Computed properties of TiMoNiAl5 (Pmm2)

The starting structure is that of TiMoAl6 (P4/mmm), with 1/6 of the Al replaced by Ni in one ordered arrangement.

The geometry is from r2SCAN (VASP, 450 eV cutoff) under symmetry constraints. Values from the machine-learned potential PET-OMat-S and LDA (GPAW) follow a separate relaxation.

Computing times, on virtual CPUs of a shared Intel Xeon server
Method | k-points | One run
r2SCAN (VASP) | 11×11×5 | not given
LDA (GPAW) | 11×11×5 | 2.1 min on 6 CPUs
r2SCAN-L (VASP) | 11×11×5 | not given
TPSS (VASP) | 11×11×5 | not given
PET-OMat-S | n/a | under 1 s on 1 CPU
One run is the wall time to compute the 8-atom cell from scratch, at fixed geometry with those k-points, plus any analysis of its bands, orbitals and charges, which differs between methods.

The properties listed below are for a state with no moment on Ni. Optical values are for the mean permittivity over polarisations, from direct transitions, broadened by 0.1 eV or more, and lack excitons, local fields and phonons. They have a k-mesh of their own (16×16×8), which can leave them a few per cent off. Free electrons have Gaussian fillings of 0.2 eV here, and an assumed damping of 0.1 eV. In tests on known metals, the reflectance of orange or red light was typically 5 points off, but up to 30 in coloured ones such as copper and gold. In tests on known crystals, the index and extinction at 193 nm were typically 0.1 off, and at times 0.6. The density of states is a broadened average over interpolated bands, and can be 20% or more from the value at the Fermi level itself.

The crystal is orthorhombic (Pmm2). Its primitive cell in extended XYZ format, in Å:
8
Lattice="3.6338 0 0 0 3.817 0 0 0 8.3865" pbc="T T T"
Al 1.817 1.909 0.24
Al 0 0 3.994
Al 1.817 0 6.29
Al 1.817 0 2.051
Al 0 1.909 6.301
Ti 1.817 1.909 4.145
Ni 0 1.909 2.171
Mo 0 0 8.353

Property | Method and value
Formation energy (eV/atom) | r2SCAN gives −0.380, PET-OMat-S gives −0.361, LDA gives −0.363
Volume per atom (Å³) | r2SCAN gives 14.54, PET-OMat-S gives 14.80, LDA gives 14.10
Reflectance at 589 nm (%) | r2SCAN gives 46.3
Refractive index at 589 nm | r2SCAN gives 3.26
Extinction coefficient at 193 nm | r2SCAN gives 3.08
Bulk modulus (GPa) | PET-OMat-S gives 126
Density of states at E_F (states/eV per atom) | r2SCAN gives 0.54, LDA gives 0.57

It has no band gap in r2SCAN, and the states at the Fermi level are mainly Ti d, Ni d and Mo d. The force field EAM has no result, as it relaxes the crystal to another structure.

At 0 K, PET-OMat-S finds no imaginary vibration in a supercell of 32 atoms.